TiMoZnAl (Pmmm)

This crystal was modelled from TiMoAuAl (Pmmm) by replacing Au by Zn.

Method
The geometry is from r2SCAN (our DFT code, 500 eV cutoff) under symmetry constraints. Values from PBEsol (our DFT code) follow a separate relaxation.

Computing times, on virtual CPUs of a shared Intel Xeon server
Method | k-points | One run
r2SCAN (our DFT code) | 11×9×9 | 66 s on 1 CPU
PBEsol (our DFT code) | 11×9×9 | 48 s on 1 CPU
rSCAN (GPAW) | 11×9×9 | not given
HSE06 (our DFT code) | 9×7×7 | 63 s on 2 CPUs
One run is the wall time to compute the 4-atom cell from scratch, at fixed geometry with those k-points, plus any analysis of its bands, orbitals and charges, which differs between methods.

The plasma energy is the unscreened one, from the bands' slopes on the Fermi surface, which was sampled on a fine grid of its own, and not on the k-mesh. It is not the plasmon's energy, which is shifted by transitions between bands. Among metals that have been measured, Drude fits to optical data mostly come within 10% of such values for simple and noble metals. They are up to about 40% lower for transition metals and their compounds, and lower still for strongly correlated ones. The mean over directions is a root mean square. The resistivity is only the part that phonons cause in a perfect, ordered crystal, by the Boltzmann equation with harmonic phonons and no thermal expansion. In tests, half of 74 compounds measured 1.1 to 2 times r2SCAN's value, or 1.2 to 2.1 times PBEsol's, in part from their defects. A quarter measured more, carbides often several times as much, and a few about a third less than was computed. The mean over directions is the inverse of the mean conductivity, and is near a polycrystal's value.

Properties
Property | r2SCAN | PBEsol
Formation energy (eV/atom) | −0.283 | −0.253
Volume per atom (Å³) | 14.96 | 14.70
Resistivity from phonons at 300 K (mean over directions), in μΩ cm | 18.8 | 19.1
Drude plasma energy (mean over directions), in eV | 4.59 | 4.65

It has no band gap in r2SCAN, and the states at the Fermi level are mainly Ti d and Mo d. It has none in HSE06 either.

Stability
At 0 K, r2SCAN finds no imaginary vibration in a supercell of 144 atoms.

Structure
data_TiMoZnAl
_symmetry_space_group_name_H-M 'Pmmm'
_symmetry_Int_Tables_number 47
_cell_length_a 3.522
_cell_length_b 3.99
_cell_length_c 4.259
_cell_angle_alpha 90
_cell_angle_beta 90
_cell_angle_gamma 90
loop_
_atom_site_label
_atom_site_fract_x
_atom_site_fract_y
_atom_site_fract_z
Al1 0 0.5 0.5
Ti1 0 0 0
Mo1 0.5 0.5 0
Zn1 0.5 0 0.5